ZrNbN2 (Amm2)

ZrNbN2 was built from TaNbN2 (Amm2; itself made from NbN by substitution) by replacing Ta by Zr.

How was it computed?
We optimised the atoms and lattice with plane-wave r2SCAN in VASP, keeping the symmetry. For comparison we relaxed it with PBE (Quantum ESPRESSO) and the machine-learned potential MACE-MPA-0.

Computing times, on virtual CPUs of a shared server
Method | k-points | One run
r2SCAN (VASP) | 10×6×10 | not given
r2SCAN (GPAW) | 10×6×10 | 46 min on 8 CPUs
PBE (Quantum ESPRESSO) | 10×6×10 | not given
TPSS (VASP) | 10×6×10 | not given
MACE-MPA-0 | n/a | under 1 s on 1 CPU
One run is the wall time to compute the 12-atom cell from scratch, at fixed geometry with those k-points, plus any analysis of its bands, orbitals and charges, which differs between methods.

The density of states is a broadened average over interpolated bands, and can be 20% or more from the value at the Fermi level itself.

Where are the atoms?
data_ZrNbN2
_symmetry_space_group_name_H-M 'Amm2'
_symmetry_Int_Tables_number 38
_cell_length_a 5.53
_cell_length_b 3.08
_cell_length_c 15.973
_cell_angle_alpha 90
_cell_angle_beta 90
_cell_angle_gamma 90
loop_
_atom_site_label
_atom_site_fract_x
_atom_site_fract_y
_atom_site_fract_z
N1 0.2531 0 0.9954
N2 0.2545 0 0.3358
N3 0.2528 0 0.6687
Nb1 0.5 0 0.4415
Nb2 0 0 0.8889
Nb3 0.5 0 0.7803
Zr1 0 0 0.2254
Zr2 0.5 0 0.1117
Zr3 0 0 0.5522

What does the calculation predict?
Method | Formation energy (eV/atom) | Volume per atom (Å³) | Bulk modulus (GPa) | Density of states within 0.4 eV of E_F (states/eV per atom)
r2SCAN | −1.627 | 11.33 | n/a | 0.32
PBE | −1.411 | 11.40 | n/a | 0.34
MACE-MPA-0 | −1.402 | 11.49 | 303 | n/a

It has no band gap in r2SCAN, and the states at the Fermi level are mainly Nb d and Zr d.

What has been measured?
A sample of this composition has been made, with a cell that fits Fm-3m (Duwez et al., 1950).

What is known of its stability?
At 0 K, MACE-MPA-0 finds no imaginary vibration in a supercell of 48 atoms.